Relaxed structures from a DFT study of P on F's site in CaF2 (Fm-3m)

They can include metastable forms and reference structures, such as a clean host or a free molecule. Learned potentials proposed many of the starting structures, and made any amorphous part.

A periodic cell (Ca39F77P, charge +1, atomic moments summing to 0.6 μB), relaxed in r2SCAN:
117
Lattice="-8.1575 5.4383 8.1575 -8.1575 -8.1575 5.4383 8.1575 5.4383 8.1575" pbc="T T T"
F -1.397 -1.364 1.337
Ca -2.7 0.018 2.723
F -4.011 -3.91 3.962
F 1.352 1.315 4.029
F -4.067 -1.298 4.071
F -1.349 -1.336 4.067
F -4.061 1.377 4.087
F -1.343 1.375 4.081
Ca -5.416 -5.083 5.19
Ca -2.679 -2.666 5.435
Ca -5.427 0.025 5.447
Ca -2.712 2.715 5.439
Ca 2.729 2.726 5.427
Ca -0.027 0 5.487
F -6.798 -4.152 6.747
F -4.063 -4.056 6.745
F -9.345 -6.793 6.792
F -6.783 -1.38 6.796
F -4.07 -1.352 6.791
F -1.353 -1.349 6.816
F -6.77 1.383 6.824
F -4.083 1.381 6.823
F -1.359 1.363 6.804
F 1.376 1.361 6.759
F -6.841 4.091 6.823
F -4.018 4.057 6.796
F -1.323 4.074 6.782
F 1.383 4.08 6.773
F 4.07 4.078 6.773
Ca -5.425 -2.712 8.146
Ca 0.021 2.725 8.138
Ca -2.655 5.386 8.109
Ca -8.169 -5.39 8.203
Ca -8.116 0.015 8.167
Ca -2.735 0.02 8.159
Ca -5.414 2.779 8.2
F -9.498 -4.069 9.53
F -6.778 -4.08 9.494
F -4.073 -4.095 9.483
F -6.771 -1.354 9.513
F -4.084 -1.359 9.505
F -1.373 -1.35 9.511
F -9.483 -1.343 9.521
F -9.496 1.38 9.5
F -6.781 1.395 9.543
F -4.069 1.376 9.538
F -1.356 1.369 9.506
F 1.371 1.382 9.477
F -1.334 4.071 9.504
F 1.359 4.119 9.484
F 4.096 4.119 9.481
F -6.888 4.107 9.609
F -4 4.064 9.753
Ca -10.832 0.033 10.832
Ca -0.027 0.028 10.826
Ca 2.726 2.824 10.797
Ca -8.13 -2.703 10.875
Ca -2.752 -2.71 10.851
Ca -5.429 0.008 10.889
Ca -8.187 2.685 10.904
Ca -2.659 2.672 10.927
Ca 0.004 5.451 10.873
Ca -5.421 5.176 11.33
F 1.326 1.506 12.124
F -9.504 -1.368 12.232
F -6.796 -1.357 12.241
F -4.077 -1.361 12.236
F -1.409 -1.376 12.215
F -12.197 -1.19 12.192
F 1.256 -1.24 12.22
F -1.335 4.092 12.241
F 1.374 4.129 12.232
F -4.046 6.752 12.195
F -1.35 6.815 12.244
F 1.363 6.815 12.248
F -6.787 1.327 12.27
F -4.065 1.322 12.272
F -1.33 1.337 12.266
F -9.507 1.356 12.257
F -6.857 3.939 12.403
F -3.993 3.941 12.443
Ca -0.145 -2.781 13.5
Ca -5.43 -2.691 13.581
Ca -8.159 -0.01 13.611
Ca -2.697 -0.001 13.61
Ca -0.013 2.754 13.599
Ca -2.66 5.433 13.648
Ca 0.022 8.151 13.596
Ca -5.426 2.618 13.719
P -13.683 -2.147 14.291
F -12.212 -1.265 14.811
F -4.07 6.793 14.913
F -1.404 9.493 14.908
F -9.564 -1.36 14.964
F -4.023 -1.35 14.964
F -6.787 -1.348 14.967
F -6.809 1.332 15.017
F -4.046 1.331 15.009
F -9.504 1.378 14.966
F -1.348 1.37 14.98
F -6.786 4.076 15.007
F -4.066 4.076 15.022
F -1.334 4.087 14.976
F -1.332 6.801 14.969
Ca -10.824 0.049 16.341
Ca -5.428 5.438 16.327
Ca -2.736 8.15 16.291
Ca -5.424 0 16.359
Ca -8.144 2.729 16.351
Ca -2.71 2.733 16.354
F -4.077 6.824 17.635
F -9.506 1.372 17.685
F -6.779 1.382 17.72
F -4.075 1.383 17.713
F -6.789 4.092 17.705
F -4.065 4.093 17.701
Ca -5.424 2.757 19.101

A periodic cell (Ca20F39P, charge +1, atomic moments summing to 0.6 μB), relaxed in r2SCAN:
60
Lattice="-2.7192 5.4383 8.1575 8.1575 5.4383 2.7192 -8.1575 5.4383 -2.7192" pbc="T T T"
P -6.795 6.787 -1.297
Ca -2.646 2.656 -0.037
Ca -2.788 8.093 0.026
Ca -0.172 10.577 -0.025
Ca -5.251 5.12 0.055
F -6.828 6.79 0.809
F -1.415 4.164 1.317
F 1.358 4.288 1.338
F 1.361 9.293 1.349
F -4.11 9.512 1.342
F -3.966 3.954 1.432
F 4.141 4.159 1.394
F -4.158 6.718 1.378
F -1.392 6.796 1.441
F 1.358 6.802 1.357
F -1.447 9.429 1.392
Ca 2.719 5.483 2.715
Ca -5.425 8.212 2.679
Ca -2.732 10.896 2.701
Ca -0.187 3.021 2.77
Ca -2.757 5.491 2.766
Ca -0.008 8.12 2.76
F 4.078 6.786 4.045
F -1.375 9.564 4.045
F 1.304 4.098 4.126
F 1.357 6.782 4.106
F 6.762 6.774 4.06
F -4.085 6.875 4.066
F -9.543 9.509 4.059
F -6.79 9.549 4.094
F -4.095 9.548 4.06
F 1.384 9.494 4.094
F -4.085 12.233 4.076
F -1.354 12.341 4.052
F -1.437 4.228 4.161
F -1.351 6.858 4.313
Ca -0.017 10.911 5.331
Ca 2.742 8.136 5.45
Ca -2.766 8.247 5.429
Ca -5.442 10.898 5.439
Ca -2.752 13.576 5.432
Ca 0.026 5.468 5.533
F 1.349 12.285 6.588
F -1.314 9.51 6.724
F 1.429 9.66 6.718
F -3.968 6.731 6.764
F 1.33 6.9 6.814
F -6.716 9.422 6.76
F -4.064 9.525 6.794
F 4.077 9.532 6.801
F -6.768 12.201 6.802
F -4.088 12.232 6.818
F -1.359 12.216 6.757
F -1.311 6.763 7.527
Ca 0.169 8.465 8.112
Ca -2.727 10.928 8.142
Ca 2.76 10.929 8.108
Ca 0.007 13.546 8.108
F 1.401 12.231 9.44
F 3.981 9.415 9.461

A periodic cell (Ca20F39P, charge +3, atomic moments summing to 0.6 μB), relaxed in r2SCAN:
60
Lattice="-2.7192 5.4383 8.1575 8.1575 5.4383 2.7192 -8.1575 5.4383 -2.7192" pbc="T T T"
F -5.266 6.694 -1.298
F -4.068 4.185 -1.191
Ca -2.666 2.735 0.021
Ca -0.051 5.484 -0.012
Ca -2.647 8.224 0.057
Ca -5.273 5.281 0.536
F -6.797 6.802 1.177
F 1.339 4.019 1.315
F -3.955 6.816 1.326
F 1.396 6.914 1.346
F -4.022 9.534 1.305
F -1.212 9.556 1.306
F -1.337 4.138 1.398
F -1.327 6.832 1.378
F 1.538 10.004 1.432
F -3.936 3.947 1.546
Ca -5.391 8.175 2.637
Ca 2.759 5.431 2.689
Ca -2.678 10.888 2.673
Ca -0.066 2.857 2.809
Ca -2.636 5.44 2.807
Ca -0.024 8.093 2.769
F -4.072 6.794 3.998
F 4.161 6.771 4.028
F 7.01 6.873 4.043
F -6.778 9.444 4.038
F -4.058 9.503 3.982
F -1.353 9.523 3.995
F -1.389 12.281 4.024
F 1.391 4.106 4.056
F -1.314 6.794 4.127
F 1.419 6.768 4.106
F 1.346 9.41 4.074
F -4.081 12.155 4.063
F -1.358 4.093 4.27
F -9.501 9.591 4.399
Ca -2.748 8.214 5.342
Ca -0.054 10.918 5.313
Ca 0.076 5.467 5.392
Ca -5.337 10.74 5.354
Ca -2.802 13.525 5.403
Ca 2.765 8.062 5.481
P -8.509 10.91 5.718
F -4.196 6.876 6.642
F 1.379 9.573 6.642
F 1.381 12.192 6.629
F -1.424 9.671 6.684
F -1.444 6.943 6.78
F -4.068 9.511 6.79
F 4.087 9.483 6.806
F -4.314 12.214 6.789
F -1.409 12.301 6.763
F 1.337 6.825 6.989
Ca -0.035 8.482 7.932
Ca 2.71 10.864 8.029
Ca 0.13 13.374 8.051
F 1.377 9.4 9.448
F 4.031 9.48 9.424
F 1.391 12.19 9.469
Ca 5.074 10.957 10.634

A periodic cell (Ca20F39P, charge +3, atomic moments summing to 0.6 μB), relaxed in r2SCAN:
60
Lattice="-2.7192 5.4383 8.1575 8.1575 5.4383 2.7192 -8.1575 5.4383 -2.7192" pbc="T T T"
F -5.673 6.863 -1.371
P -6.035 8.121 -0.177
Ca -2.611 2.724 -0.054
Ca -2.679 8.279 0.122
Ca -5.374 5.08 0.18
F -4.085 6.734 1.212
F 1.525 3.802 1.348
F -6.767 6.689 1.273
F -3.93 3.981 1.431
F -1.299 4.172 1.353
F 1.386 6.698 1.381
F -1.367 6.859 1.389
F -1.318 9.548 1.405
F -4.109 9.577 1.413
F 1.375 9.565 1.393
Ca -2.719 5.504 2.749
Ca 2.884 5.628 2.753
Ca -5.378 8.128 2.799
Ca 0.021 8.122 2.756
Ca -2.669 10.834 2.763
Ca -0.548 2.792 2.893
F 1.261 3.989 3.863
F -6.771 9.511 3.982
F -4.054 6.806 4.053
F -1.308 6.812 4.13
F 4.259 6.818 4.083
F 6.991 6.8 4.071
F 1.375 9.38 4.143
F -9.508 9.529 4.115
F -4.013 9.454 4.061
F -1.306 9.513 4.111
F -4.033 12.187 4.098
F -1.492 4.183 4.235
F 1.452 6.704 4.156
F -1.452 12.216 4.203
Ca -5.338 10.757 5.334
Ca -2.679 8.154 5.444
Ca -0.027 10.91 5.446
Ca -0.017 5.467 5.5
Ca 2.836 8.102 5.473
Ca -2.837 13.614 5.538
F 1.481 9.638 6.663
F -4.025 6.792 6.779
F -4.027 9.528 6.779
F 4.086 9.511 6.825
F -6.742 9.613 6.775
F -1.382 9.629 6.823
F -4.392 12.257 6.82
F -1.444 12.295 6.832
F 1.336 12.273 6.753
F -1.331 6.842 6.91
F 1.447 6.778 6.903
Ca 0.139 8.333 7.738
Ca 2.769 10.916 8.127
Ca -2.825 11.002 8.099
Ca -0.003 13.608 8.134
Ca -2.73 16.254 8.108
F 1.365 9.416 9.421
F 1.415 12.292 9.484
F 4.035 9.541 9.569

A periodic cell (Ca20F39P, charge +3, atomic moments summing to 0.6 μB), relaxed in r2SCAN:
60
Lattice="-2.7192 5.4383 8.1575 8.1575 5.4383 2.7192 -8.1575 5.4383 -2.7192" pbc="T T T"
F -4.3 6.761 -1.36
Ca -2.883 2.639 -0.199
Ca -2.813 8.097 0.007
Ca -5.318 5.292 0.087
P 0.06 2.615 0.707
F -3.836 4.03 1.341
F 1.24 3.972 1.3
F -6.716 6.696 1.283
F 1.358 6.787 1.311
F -1.387 9.447 1.327
F 1.351 9.668 1.334
F -1.058 3.655 1.405
F 4.003 4.07 1.353
F -1.357 6.633 1.371
F -4.078 6.757 1.406
F -4.092 9.474 1.369
Ca 2.764 5.458 2.74
Ca 0.014 8.121 2.725
Ca -2.767 5.524 2.828
Ca -5.375 8.142 2.789
Ca -2.761 10.736 2.762
Ca 0.008 2.742 3.407
F 4.233 6.739 4.027
F 1.409 6.777 4.046
F 7.043 6.797 3.959
F -9.53 9.414 3.964
F 1.437 9.44 4.048
F -4.081 12.16 4.035
F -1.429 4.165 4.118
F -6.809 9.505 4.068
F -1.334 9.468 4.084
F -1.42 12.142 4.057
F 1.444 4.142 4.163
F -4.074 6.808 4.156
F -1.334 6.815 4.18
F -4.066 9.474 4.17
Ca 2.816 8.106 5.377
Ca -5.471 10.845 5.419
Ca 0.036 10.782 5.408
Ca -2.834 13.542 5.378
Ca 0.036 5.495 5.497
Ca -2.701 8.149 5.483
F -6.834 9.476 6.74
F 1.445 9.513 6.702
F -1.359 12.236 6.672
F 1.338 12.221 6.714
F -4.075 6.72 6.824
F 1.444 6.799 6.75
F -1.318 9.498 6.844
F 4.073 9.504 6.751
F -4.188 12.23 6.77
F -4.095 9.523 6.926
F -1.292 6.688 7.066
Ca 0.244 8.194 7.999
Ca -2.698 11.072 8.005
Ca -2.79 15.983 7.964
Ca 2.692 10.855 8.101
Ca -0.016 13.578 8.078
F 3.95 9.402 9.433
F 1.301 12.181 9.419

A periodic cell (Ca20F39P, charge +6), relaxed in r2SCAN:
60
Lattice="-2.7192 5.4383 8.1575 8.1575 5.4383 2.7192 -8.1575 5.4383 -2.7192" pbc="T T T"
F -6.835 5.353 -1.304
F -5.197 6.951 -1.325
Ca -0.107 5.494 -0.005
Ca -2.52 2.621 0.058
Ca -2.634 8.155 0.07
Ca -5.38 5.41 0.579
F -3.911 4.007 1.213
F -6.866 6.823 1.252
F -3.949 6.806 1.319
F -4 9.51 1.28
F -1.308 4.066 1.407
F 1.337 4.225 1.365
F -1.319 6.757 1.436
F 1.457 7.047 1.379
F -1.229 9.385 1.39
Ca 7.641 5.306 2.615
Ca -5.354 8.135 2.622
Ca 2.842 5.513 2.709
Ca -2.684 10.8 2.658
Ca -0.077 2.785 2.787
Ca -2.598 5.404 2.783
Ca -0.055 7.975 2.864
F 1.486 4.018 3.954
F -4.018 6.78 3.969
F 4.245 6.768 4.01
F -6.756 9.39 4.036
F -4.014 9.442 3.956
F -1.365 9.439 4.024
F 1.338 9.409 3.957
F -4.316 12.126 3.95
F -1.46 12.187 3.992
F 6.999 6.766 4.076
F 1.468 6.725 4.207
F -1.349 3.967 4.315
F -1.284 6.688 4.391
F -9.059 10.202 4.727
Ca 0.209 5.228 5.206
Ca -2.759 8.186 5.323
Ca 2.882 8.158 5.251
Ca -5.216 10.646 5.282
Ca -0.102 10.865 5.269
Ca -2.912 13.38 5.251
P -8.47 11.297 5.775
F -7.422 10.216 6.38
F 1.456 9.405 6.578
F 4.132 9.461 6.649
F 1.384 12.045 6.622
F -3.955 6.761 6.663
F -1.473 9.601 6.699
F -4.394 12.128 6.749
F -1.481 12.353 6.737
F -4.177 9.44 6.778
F 0.769 6.393 7.417
F -1.376 6.93 7.92
Ca 2.844 10.86 7.972
Ca 0.14 13.254 7.963
Ca 0.034 8.892 8.088
F 4.147 9.344 9.364
F 1.531 12.379 9.422
F 1.527 9.601 9.491

A periodic cell (Ca39F77P, charge +6), relaxed in r2SCAN:
117
Lattice="-8.1575 5.4383 8.1575 -8.1575 -8.1575 5.4383 8.1575 5.4383 8.1575" pbc="T T T"
F -1.368 -1.426 1.456
Ca -2.799 -0.04 2.803
F -4.003 -4.159 3.951
F 1.278 1.479 4.024
F -4.11 -1.48 4.079
F -1.381 -1.346 4.124
F -4.118 1.295 4.093
F -1.376 1.35 4.081
F -6.91 -6.665 5.296
Ca -5.428 -4.71 5.414
Ca -5.459 -0.095 5.368
Ca -2.691 2.637 5.386
Ca -2.649 -2.68 5.48
Ca -0.078 0.006 5.515
Ca 2.709 2.854 5.481
F -4.047 1.249 6.731
F 1.377 1.354 6.721
F -6.808 1.523 6.748
F -1.277 4.014 6.729
F -4.089 -1.408 6.797
F -1.348 -1.369 6.838
F -6.81 -1.325 6.797
F -1.379 1.353 6.81
F -4.072 4.051 6.787
F 1.365 4.128 6.796
F 4.135 4.128 6.797
F -6.871 -4.07 6.87
F -4.011 -4.076 6.867
F -6.426 4.78 7.503
Ca -5.295 2.439 8.014
Ca -2.449 5.287 7.998
Ca -8.154 0.049 8.123
Ca -2.697 -0.024 8.142
Ca 0.041 2.677 8.099
Ca 7.452 5.423 8.157
Ca -8.305 -5.265 8.3
Ca -5.462 -2.58 8.252
F -4.779 4.781 9.146
F 1.353 1.321 9.442
F -6.821 -3.965 9.53
F -4.107 -3.984 9.514
F -9.477 -1.306 9.459
F -1.363 -1.346 9.495
F -6.788 -1.156 9.533
F -4.1 -1.211 9.543
F -9.45 1.419 9.473
F -1.377 1.385 9.496
F -4.029 1.567 9.545
F -6.751 1.776 9.544
F -1.564 4.028 9.532
F 1.28 4.061 9.481
F 4.085 4.08 9.477
F -9.579 -3.994 9.578
F -6.915 5.328 9.646
Ca -10.752 0.115 10.711
Ca 2.701 2.752 10.734
Ca -8.132 -2.631 10.85
Ca -2.792 -2.646 10.815
Ca -0.096 0.09 10.752
Ca -0.039 5.359 10.867
Ca -5.456 0.072 10.963
Ca -8.262 2.642 11.038
Ca -2.613 2.593 11.025
Ca -5.44 5.444 11.598
F -9.715 -1.359 12.15
F 1.297 1.323 12.117
F -1.357 -1.303 12.156
F -4.015 4.005 12.232
F 1.342 3.978 12.208
F -1.412 6.746 12.156
F 1.306 6.689 12.21
F -4.029 6.912 12.219
F -6.869 -1.314 12.257
F -4.082 -1.326 12.255
F -9.549 1.32 12.281
F -1.333 1.308 12.302
F -6.842 1.357 12.318
F -4.099 1.376 12.293
F -6.87 4.023 12.308
F -1.365 4.06 12.258
F -12.928 -1.739 12.924
Ca -0.119 7.99 13.461
Ca -5.468 -2.694 13.586
Ca -8.209 -0.005 13.648
Ca -0.068 2.767 13.625
Ca -2.678 5.415 13.645
Ca -2.794 0.056 13.657
Ca -5.478 2.624 13.725
P -13.997 -2.301 14.001
F -9.893 -1.362 14.897
F -4.105 6.794 14.884
F -1.378 6.774 14.933
F -1.296 9.417 14.881
F -6.93 -1.404 14.954
F -4.078 -1.398 14.968
F -1.332 -1.278 15.036
F -4.118 1.34 15.006
F -9.491 1.375 15.003
F -1.4 1.403 14.981
F -6.807 4.067 15.05
F -4.098 4.08 14.977
F -1.355 4.106 14.963
F -13.447 -1.224 15.065
F -6.825 1.313 15.08
Ca -5.47 -0.125 16.301
Ca -2.704 2.75 16.296
Ca -5.441 5.456 16.289
Ca -2.782 8.104 16.258
Ca -10.804 0.143 16.415
Ca -8.158 2.722 16.369
F -4.035 1.249 17.597
F -4.071 6.782 17.603
F -9.504 1.393 17.72
F -4.022 4.066 17.833
F -6.798 1.248 17.879
F -6.773 4.018 17.984
Ca -5.289 2.547 18.747

A periodic cell (Ca20F39P, charge +1, atomic moments summing to 0.6 μB), relaxed in r2SCAN:
60
Lattice="-2.7192 5.4383 8.1575 8.1575 5.4383 2.7192 -8.1575 5.4383 -2.7192" pbc="T T T"
P -7.298 6.801 -1.374
F -4.043 4.067 -1.327
F -4.384 6.806 -1.346
Ca -2.664 2.733 -0.039
Ca -0.007 5.449 0.013
Ca -2.826 8.093 -0.007
Ca -5.394 5.28 0.085
F -0.897 1.359 1.323
F 1.381 9.344 1.305
F -1.404 9.518 1.287
F -4.034 4.02 1.37
F -1.366 4.064 1.422
F 1.391 4.268 1.438
F -4.112 6.744 1.378
F -1.387 6.805 1.352
F 1.37 6.796 1.351
F -6.807 6.895 1.394
F -4.078 9.488 1.373
Ca -2.737 5.482 2.739
Ca 2.794 5.512 2.737
Ca 0.007 8.144 2.701
Ca -5.423 8.165 2.762
Ca -2.728 10.793 2.755
Ca -0.011 3.142 3.025
F -9.448 9.368 3.973
F -1.37 12.324 3.957
F -4.066 6.807 4.111
F -1.321 6.848 4.08
F 4.301 6.784 4.079
F 1.435 6.853 4.084
F -6.797 9.534 4.127
F -4.07 9.502 4.114
F -1.349 9.539 4.065
F 1.353 9.519 4.083
F -4.097 12.17 4.057
F 1.445 4.245 4.226
F -1.462 4.254 4.216
Ca 2.759 8.152 5.44
Ca -5.475 10.857 5.449
Ca -0.007 10.922 5.384
Ca -2.767 13.498 5.369
Ca 0.044 5.543 5.516
Ca -2.699 8.143 5.46
F 1.383 9.577 6.735
F -1.41 12.196 6.746
F -4.06 6.674 6.845
F -1.356 6.776 6.791
F 1.387 6.875 6.844
F -4.054 9.478 6.81
F -1.357 9.543 6.777
F 4.075 9.505 6.76
F -4.185 12.17 6.808
F 1.359 12.233 6.787
Ca -2.771 15.887 7.863
Ca 0.051 8.348 8.08
Ca 2.717 10.882 8.12
Ca 0.025 13.535 8.142
F 3.958 9.319 9.37
F 1.367 9.554 9.511
F 1.407 12.259 9.512

A periodic cell (Ca20F39P, charge +6), relaxed in HSE06:
60
Lattice="-2.7192 5.4383 8.1575 8.1575 5.4383 2.7192 -8.1575 5.4383 -2.7192" pbc="T T T"
F -4.198 4.117 -1.347
F -6.839 5.219 -1.348
P -6.838 6.821 -1.348
F -5.224 6.819 -1.329
Ca -2.693 2.772 -0.142
Ca -0.214 5.613 -0.033
Ca -2.82 8.214 0.165
F -6.858 6.818 0.266
Ca -5.13 5.08 0.37
F -0.295 1.385 1.353
F 1.319 2.984 1.372
F -1.243 4.12 1.38
F 3.885 4.113 1.374
F -4.221 6.793 1.355
F 1.325 6.815 1.371
F -4.107 9.576 1.396
F -1.314 9.557 1.371
F -3.817 3.929 1.525
F -1.473 6.854 1.519
Ca -5.401 8.276 2.745
Ca 2.86 5.611 2.78
Ca -2.769 10.794 2.806
Ca -2.761 5.545 2.889
Ca -0.084 8.023 2.907
Ca -0.395 3.119 3.084
F 1.328 9.52 3.933
F 1.327 4.082 4.01
F 4.428 6.782 4.016
F -1.382 12.279 3.989
F -4.114 6.895 4.09
F -6.809 9.495 4.082
F -4.116 9.535 4.092
F -1.419 9.495 4.1
F -4.116 12.176 4.09
F 1.472 6.782 4.168
F -9.557 9.521 4.251
F -1.557 4.269 4.397
F -1.319 6.852 4.479
Ca -2.829 8.277 5.439
Ca -5.459 10.795 5.378
Ca -0.186 10.856 5.387
Ca -2.92 13.524 5.444
Ca 0.115 5.418 5.516
Ca 2.844 8.091 5.458
F 1.249 12.291 6.425
F 1.481 9.705 6.51
F -1.543 12.222 6.736
F -4.012 6.792 6.823
F 4.043 9.537 6.809
F -4.124 9.576 6.792
F 1.308 6.837 6.915
F -1.399 9.521 6.895
F -4.501 12.221 6.887
Ca 0.322 8.554 7.822
F -1.38 6.817 7.915
Ca 2.687 10.984 8.007
Ca 0.012 13.464 7.994
F 3.74 9.366 9.37
F 1.397 12.288 9.381
Ca 5.054 10.519 10.529

A periodic cell (Ca20F39P, charge +5, net moment 1 μB), relaxed in HSE06:
60
Lattice="-2.7192 5.4383 8.1575 8.1575 5.4383 2.7192 -8.1575 5.4383 -2.7192" pbc="T T T"
F -5.134 6.787 -1.321
P -5.714 7.891 -0.249
Ca -2.562 2.714 -0.094
Ca -5.326 4.84 0.07
Ca -2.559 8.31 0.195
F -6.781 6.775 0.325
F -4.419 6.9 1.019
F -1.25 4.195 1.337
F 1.347 2.912 1.369
F -3.874 4.066 1.437
F 1.339 6.593 1.422
F -1.457 6.871 1.448
F 1.385 9.461 1.363
F -4.049 9.621 1.395
F -1.272 9.56 1.444
F 3.534 3.655 1.615
Ca -0.558 2.79 2.792
Ca -2.622 5.472 2.816
Ca 2.874 5.743 2.832
Ca 0.006 8.117 2.812
Ca -2.627 10.885 2.78
Ca -5.299 8.312 2.87
F 1.565 3.668 3.561
F -3.999 6.882 3.929
F -6.78 9.57 3.933
F 6.94 6.795 4.027
F 4.241 6.914 4.085
F -9.582 9.525 4.115
F -3.986 9.553 4.101
F -3.98 12.239 4.115
F -1.332 4.174 4.211
F 1.434 6.695 4.213
F -1.308 6.833 4.2
F -1.297 9.525 4.153
F 1.396 9.476 4.206
F -1.316 12.236 4.181
Ca -5.333 10.82 5.36
Ca -2.682 8.21 5.457
Ca 2.877 8.151 5.535
Ca -0.085 10.882 5.513
Ca -2.814 13.637 5.529
Ca -0.07 5.509 5.579
F 1.37 12.329 6.504
F -4.018 6.822 6.705
F -6.712 9.469 6.698
F -4.036 9.573 6.775
F 4.164 9.568 6.828
F 1.47 9.662 6.833
F -4.4 12.314 6.848
F -1.468 12.286 6.83
F 1.475 6.811 6.898
F -1.389 9.633 6.914
F -1.358 6.809 6.967
Ca 0.097 8.265 7.648
Ca 2.846 11.038 7.994
Ca -2.877 11.044 8.093
Ca -0.018 13.566 8.052
F 1.398 12.151 9.402
F 3.853 9.592 9.537
Ca 5.36 10.801 10.805

A periodic cell (Ca20F39P, charge +4), relaxed in HSE06:
60
Lattice="-2.7192 5.4383 8.1575 8.1575 5.4383 2.7192 -8.1575 5.4383 -2.7192" pbc="T T T"
F -5.095 6.828 -1.288
P -5.652 7.931 -0.186
Ca -2.576 2.68 -0.074
Ca -5.303 4.877 0.093
Ca -2.613 8.31 0.153
F -6.761 6.818 0.355
F -4.27 6.696 1.187
F 3.825 3.867 1.343
F -1.288 4.21 1.331
F 1.409 3.036 1.431
F -3.897 3.951 1.432
F 1.338 6.587 1.396
F -1.435 6.887 1.415
F 1.397 9.49 1.356
F -4.033 9.594 1.42
F -1.281 9.563 1.417
Ca -0.512 2.875 2.836
Ca -2.743 5.514 2.761
Ca 2.844 5.632 2.814
Ca 0.005 8.119 2.789
Ca -5.344 8.287 2.839
Ca -2.623 10.883 2.768
F 1.27 3.92 3.886
F -4.075 6.863 4.021
F -6.779 9.542 4.015
F 4.241 6.822 4.072
F 6.997 6.823 4.057
F -9.543 9.511 4.094
F -3.995 9.528 4.087
F -1.323 9.51 4.144
F -3.988 12.222 4.104
F -1.509 4.192 4.193
F -1.324 6.815 4.151
F 1.443 6.772 4.16
F 1.366 9.512 4.154
F -1.313 12.254 4.167
Ca -5.337 10.794 5.352
Ca -0.022 5.438 5.475
Ca 2.852 8.115 5.498
Ca -2.696 8.156 5.455
Ca -0.109 10.87 5.494
Ca -2.831 13.642 5.505
F 1.326 12.303 6.533
F -4.034 6.777 6.742
F -6.701 9.495 6.727
F 1.44 9.635 6.714
F -4.036 9.536 6.771
F 4.064 9.552 6.821
F -4.415 12.287 6.832
F -1.491 12.28 6.817
F -1.328 6.791 6.931
F 1.469 6.78 6.868
F -1.396 9.612 6.912
Ca 0.121 8.265 7.679
Ca -2.888 11.031 8.084
Ca 2.755 10.954 8.067
Ca -0.017 13.561 8.072
F 1.377 12.208 9.44
F 3.954 9.559 9.546
Ca 5.402 10.804 10.804

A periodic cell (Ca20F39P, charge +3, net moment 1 μB), relaxed in HSE06:
60
Lattice="-2.7192 5.4383 8.1575 8.1575 5.4383 2.7192 -8.1575 5.4383 -2.7192" pbc="T T T"
F -6.021 6.25 -1.814
Ca -2.6 2.697 -0.051
Ca -5.394 4.939 -0.062
P -5.465 7.901 -0.14
Ca -2.541 8.393 0.111
F -6.655 6.962 0.562
F -4.269 6.74 1.24
F -3.981 4.01 1.366
F -1.311 4.201 1.352
F 1.301 6.398 1.427
F -1.451 6.906 1.371
F 1.403 9.165 1.38
F -3.961 9.604 1.441
F -1.22 9.623 1.425
F 1.535 3.241 1.601
Ca -2.781 5.512 2.73
Ca 2.839 5.593 2.837
Ca -0.006 8.085 2.789
Ca -5.367 8.3 2.832
Ca -2.585 10.924 2.771
Ca -0.392 2.914 2.86
F -4.108 6.86 4.041
F 1.264 4.076 4.058
F -1.357 6.789 4.055
F 4.243 6.832 4.087
F 7.033 6.875 4.089
F -9.476 9.518 4.086
F -6.762 9.527 4.058
F -4.005 9.553 4.072
F 1.344 9.597 4.13
F -3.962 12.254 4.098
F -1.524 4.183 4.167
F 1.447 6.845 4.151
F -1.34 9.504 4.159
F -1.242 12.268 4.175
Ca -5.338 10.81 5.347
Ca 0 5.452 5.449
Ca -2.723 8.149 5.424
Ca -10.747 10.879 5.41
Ca 2.822 8.162 5.479
Ca -0.104 10.812 5.541
Ca -2.791 13.657 5.502
F 1.329 12.265 6.55
F -1.349 6.849 6.676
F -6.67 9.506 6.722
F -4.045 6.792 6.784
F -4.034 9.543 6.763
F 1.382 9.543 6.763
F 4.045 9.561 6.814
F -4.411 12.306 6.812
F -1.495 12.265 6.827
F 1.484 6.776 6.862
F -1.389 9.567 6.974
Ca 0.069 8.128 7.824
Ca 2.732 10.912 8.125
Ca -2.89 11.01 8.088
Ca 0.017 13.533 8.058
F 1.301 9.453 9.489
F 1.359 12.24 9.463
F 4.098 9.591 9.552

A periodic cell (Ca20F39P, charge +2), relaxed in HSE06:
60
Lattice="-2.7192 5.4383 8.1575 8.1575 5.4383 2.7192 -8.1575 5.4383 -2.7192" pbc="T T T"
F -4.343 6.773 -1.297
P -7.008 6.805 -1.239
Ca -2.665 2.698 -0.089
Ca -5.274 5.077 0.014
Ca -0.04 5.491 0.007
Ca -2.841 8.101 0.028
F -6.953 6.76 0.482
F 1.395 9.306 1.321
F -1.402 9.549 1.335
F -0.57 1.359 1.417
F -4.014 3.946 1.385
F -1.443 4.105 1.356
F 4.088 4.106 1.381
F 1.33 4.321 1.436
F -4.286 6.715 1.424
F -1.457 6.825 1.417
F 1.341 6.811 1.353
F -4.09 9.495 1.399
Ca 2.778 5.509 2.728
Ca 0 8.126 2.736
Ca -2.811 5.519 2.767
Ca -5.368 8.26 2.819
Ca -2.726 10.803 2.785
Ca -0.143 3.269 2.887
F 4.364 6.745 4.035
F -9.476 9.4 3.995
F -1.323 12.368 3.984
F 1.453 6.816 4.109
F -4.05 9.527 4.144
F -1.361 9.535 4.082
F -6.785 9.566 4.132
F 1.369 9.562 4.094
F -4.078 12.196 4.059
F 1.368 4.105 4.214
F -1.488 4.295 4.192
F -4.084 6.844 4.168
F -1.318 6.869 4.197
Ca -0.084 10.853 5.408
Ca -2.769 13.532 5.382
Ca -2.701 8.141 5.526
Ca 2.752 8.146 5.464
Ca -5.455 10.884 5.456
Ca 0.029 5.537 5.566
F 1.325 12.274 6.515
F -1.429 12.185 6.741
F -6.711 9.425 6.768
F -4.044 9.484 6.818
F -1.348 9.526 6.798
F 4.048 9.521 6.776
F 1.377 9.617 6.753
F -4.201 12.199 6.828
F -4.06 6.662 6.91
F 1.378 6.896 6.854
F -1.374 6.764 7.054
Ca -2.757 15.9 7.961
Ca 0.099 8.388 8.095
Ca 2.73 10.874 8.131
Ca 0.004 13.508 8.081
F 3.993 9.357 9.428
F 1.378 12.226 9.414
